Relaxed structures: Ba4Ga3Ge

In Ba4Ga3Ge, every Ge atom was replaced by Si or Pb. Each began in the structure of Ba4Ga3Ge, and the atoms and the lattice relaxed within its symmetry.

Ba4Ga3Ge (Pmm2), relaxed in PBEsol (VASP):
{"group": "Pmm2", "cell": {"a": 4.371, "b": 4.915, "c": 12.29}, "sites": [["Ba", "1a", 0, 0, 0.9979], ["Ba", "1b", 0, 0.5, 0.4958], ["Ba", "1c", 0.5, 0, 0.2767], ["Ba", "1d", 0.5, 0.5, 0.7873], ["Ga", "1a", 0, 0, 0.6944], ["Ga", "1b", 0, 0.5, 0.198], ["Ga", "1c", 0.5, 0, 0.5877], ["Ge", "1d", 0.5, 0.5, 0.0747]]}

Ba4Ga3Si (Pmm2), relaxed in PBEsol (VASP):
{"group": "Pmm2", "cell": {"a": 4.326, "b": 4.903, "c": 12.315}, "sites": [["Ba", "1a", 0, 0, 0.9973], ["Ba", "1b", 0, 0.5, 0.4952], ["Ba", "1c", 0.5, 0, 0.2757], ["Ba", "1d", 0.5, 0.5, 0.7895], ["Ga", "1a", 0, 0, 0.6951], ["Ga", "1b", 0, 0.5, 0.1941], ["Ga", "1c", 0.5, 0, 0.588], ["Si", "1d", 0.5, 0.5, 0.0775]]}

Ba4Ga3Pb (Pmm2), relaxed in PBEsol (VASP):
{"group": "Pmm2", "cell": {"a": 4.539, "b": 5.052, "c": 12.322}, "sites": [["Ba", "1a", 0, 0, 0.993], ["Ba", "1b", 0, 0.5, 0.499], ["Ba", "1c", 0.5, 0, 0.286], ["Ba", "1d", 0.5, 0.5, 0.7742], ["Ga", "1a", 0, 0, 0.6896], ["Ga", "1b", 0, 0.5, 0.2133], ["Ga", "1c", 0.5, 0, 0.5859], ["Pb", "1d", 0.5, 0.5, 0.0714]]}

Ba4Ga3Pb (Pmm2), held on the lattice of Ba4Ga3Ge, relaxed in r2SCAN (VASP):
{"group": "Pmm2", "cell": {"a": 4.427, "b": 4.985, "c": 12.661}, "sites": [["Ba", "1a", 0, 0, 0.9924], ["Ba", "1b", 0, 0.5, 0.4974], ["Ba", "1c", 0.5, 0, 0.2856], ["Ba", "1d", 0.5, 0.5, 0.7762], ["Ga", "1a", 0, 0, 0.6898], ["Ga", "1b", 0, 0.5, 0.211], ["Ga", "1c", 0.5, 0, 0.5861], ["Pb", "1d", 0.5, 0.5, 0.0738]]}

Ba4Ga3Pb (Pmm2), held on the lattice of Ba4Ga3Ge, relaxed in PBEsol (VASP):
{"group": "Pmm2", "cell": {"a": 4.372, "b": 4.916, "c": 12.288}, "sites": [["Ba", "1a", 0, 0, 0.9878], ["Ba", "1b", 0, 0.5, 0.4968], ["Ba", "1c", 0.5, 0, 0.2891], ["Ba", "1d", 0.5, 0.5, 0.7769], ["Ga", "1a", 0, 0, 0.6906], ["Ga", "1b", 0, 0.5, 0.2137], ["Ga", "1c", 0.5, 0, 0.5851], ["Pb", "1d", 0.5, 0.5, 0.0725]]}
